Relaxed structures: ScPtAg

One point defect at a time was put into ScPtAg: Sc vacancy; Ag vacancy; Sc-on-Ag antisite. The perfect cell has 24 atoms. Its lattice was held, and the atoms relaxed.

ScPtAg (P4/nmm), relaxed in PBEsol:
{"group": "P4/nmm", "origin": 2, "cell": {"a": 3.468, "c": 8.707}, "sites": [["Ag", "2c", 0.25, 0.25, 0.5788], ["Pt", "2c", 0.25, 0.25, 0.9043], ["Sc", "2c", 0.25, 0.25, 0.2277]]}

A neutral Sc vacancy in ScPtAg (P4/nmm), 24-atom cell, relaxed in r2SCAN:
{"group": "I4mm", "cell": {"a": 7.012, "c": 17.565}, "sites": [["Ag", "2a", 0, 0, 0.282], ["Ag", "2a", 0, 0, 0.7871], ["Ag", "4b", 0, 0.5, 0.2898], ["Ag", "8c", 0.246, 0.246, 0.71], ["Pt", "2a", 0, 0, 0.4473], ["Pt", "2a", 0, 0, 0.9444], ["Pt", "4b", 0, 0.5, 0.4545], ["Pt", "8c", 0.2099, 0.2099, 0.0531], ["Sc", "2a", 0, 0, 0.5955], ["Sc", "4b", 0, 0.5, 0.1132], ["Sc", "8c", 0.2484, 0.2484, 0.3906]]}

A neutral Sc vacancy in ScPtAg (P4/nmm), 24-atom cell, relaxed in PBEsol:
{"group": "I4mm", "cell": {"a": 6.935, "c": 17.413}, "sites": [["Ag", "2a", 0, 0, 0.2849], ["Ag", "2a", 0, 0, 0.7861], ["Ag", "4b", 0, 0.5, 0.2904], ["Ag", "8c", 0.2489, 0.2489, 0.7095], ["Pt", "2a", 0, 0, 0.4508], ["Pt", "2a", 0, 0, 0.9436], ["Pt", "4b", 0, 0.5, 0.4557], ["Pt", "8c", 0.2104, 0.2104, 0.0515], ["Sc", "2a", 0, 0, 0.6], ["Sc", "4b", 0, 0.5, 0.1146], ["Sc", "8c", 0.2475, 0.2475, 0.3887]]}

A neutral Ag vacancy in ScPtAg (P4/nmm), 24-atom cell, relaxed in r2SCAN:
{"group": "I4mm", "cell": {"a": 7.012, "c": 17.565}, "sites": [["Ag", "2a", 0, 0, 0.7863], ["Ag", "4b", 0, 0.5, 0.2883], ["Ag", "8c", 0.2352, 0.2352, 0.213], ["Pt", "2a", 0, 0, 0.4529], ["Pt", "2a", 0, 0, 0.9489], ["Pt", "4b", 0, 0.5, 0.45], ["Pt", "8c", 0.2476, 0.2476, 0.5492], ["Sc", "2a", 0, 0, 0.1078], ["Sc", "2a", 0, 0, 0.6155], ["Sc", "4b", 0, 0.5, 0.1129], ["Sc", "8c", 0.2473, 0.2473, 0.387]]}

A neutral Ag vacancy in ScPtAg (P4/nmm), 24-atom cell, relaxed in PBEsol:
{"group": "I4mm", "cell": {"a": 6.935, "c": 17.413}, "sites": [["Ag", "2a", 0, 0, 0.787], ["Ag", "4b", 0, 0.5, 0.2888], ["Ag", "8c", 0.2357, 0.2357, 0.2125], ["Pt", "2a", 0, 0, 0.4546], ["Pt", "2a", 0, 0, 0.9499], ["Pt", "4b", 0, 0.5, 0.4511], ["Pt", "8c", 0.2479, 0.2479, 0.5481], ["Sc", "2a", 0, 0, 0.1095], ["Sc", "2a", 0, 0, 0.6171], ["Sc", "4b", 0, 0.5, 0.1143], ["Sc", "8c", 0.247, 0.247, 0.3855]]}

A neutral Sc-on-Ag antisite in ScPtAg (P4/nmm), 24-atom cell, relaxed in r2SCAN:
{"group": "I4mm", "cell": {"a": 7.012, "c": 17.565}, "sites": [["Ag", "2a", 0, 0, 0.788], ["Ag", "4b", 0, 0.5, 0.2907], ["Ag", "8c", 0.2498, 0.2498, 0.2109], ["Pt", "2a", 0, 0, 0.4368], ["Pt", "2a", 0, 0, 0.953], ["Pt", "4b", 0, 0.5, 0.4543], ["Pt", "8c", 0.2441, 0.2441, 0.5487], ["Sc", "2a", 0, 0, 0.1067], ["Sc", "2a", 0, 0, 0.2865], ["Sc", "2a", 0, 0, 0.6123], ["Sc", "4b", 0, 0.5, 0.1145], ["Sc", "8c", 0.2428, 0.2428, 0.8898]]}

A neutral Sc-on-Ag antisite in ScPtAg (P4/nmm), 24-atom cell, relaxed in PBEsol:
{"group": "I4mm", "cell": {"a": 6.935, "c": 17.413}, "sites": [["Ag", "2a", 0, 0, 0.7887], ["Ag", "4b", 0, 0.5, 0.291], ["Ag", "8c", 0.2499, 0.2499, 0.2104], ["Pt", "2a", 0, 0, 0.4386], ["Pt", "2a", 0, 0, 0.9548], ["Pt", "4b", 0, 0.5, 0.455], ["Pt", "8c", 0.2437, 0.2437, 0.5476], ["Sc", "2a", 0, 0, 0.1081], ["Sc", "2a", 0, 0, 0.2868], ["Sc", "2a", 0, 0, 0.6137], ["Sc", "4b", 0, 0.5, 0.1156], ["Sc", "8c", 0.2426, 0.2426, 0.8885]]}
